Relaxed structures: VPt2

In VPt2, every V atom was replaced by Nb, Mo or W. Each began in the structure of VPt2, and the atoms and the lattice relaxed within its symmetry.

VPt2 (Immm), relaxed in LDA (GPAW):
{"group": "Immm", "cell": {"a": 2.687, "b": 3.757, "c": 8.235}, "sites": [["Pt", "4i", 0, 0, 0.3392], ["V", "2a", 0, 0, 0]]}

NbPt2 (Immm), relaxed in LDA (GPAW):
{"group": "Immm", "cell": {"a": 2.765, "b": 3.927, "c": 8.386}, "sites": [["Nb", "2a", 0, 0, 0], ["Pt", "4i", 0, 0, 0.3355]]}

MoPt2 (Immm), relaxed in PBEsol (VASP):
{"group": "Immm", "cell": {"a": 2.743, "b": 3.935, "c": 8.26}, "sites": [["Mo", "2a", 0, 0, 0], ["Pt", "4i", 0, 0, 0.3366]]}

MoPt2 (Immm), relaxed in LDA (GPAW):
{"group": "Immm", "cell": {"a": 2.723, "b": 3.906, "c": 8.201}, "sites": [["Mo", "2a", 0, 0, 0], ["Pt", "4i", 0, 0, 0.3366]]}

WPt2 (Immm), relaxed in LDA (GPAW):
{"group": "Immm", "cell": {"a": 2.738, "b": 3.912, "c": 8.201}, "sites": [["Pt", "4i", 0, 0, 0.3367], ["W", "2a", 0, 0, 0]]}

NbPt2 (Immm), held on the lattice of VPt2, relaxed in PBEsol (VASP):
{"group": "Immm", "cell": {"a": 2.708, "b": 3.781, "c": 8.301}, "sites": [["Nb", "2a", 0, 0, 0], ["Pt", "4i", 0, 0, 0.3355]]}

NbPt2 (Immm), held on the lattice of VPt2, relaxed in LDA (GPAW):
{"group": "Immm", "cell": {"a": 2.686, "b": 3.758, "c": 8.235}, "sites": [["Nb", "2a", 0, 0, 0], ["Pt", "4i", 0, 0, 0.3355]]}
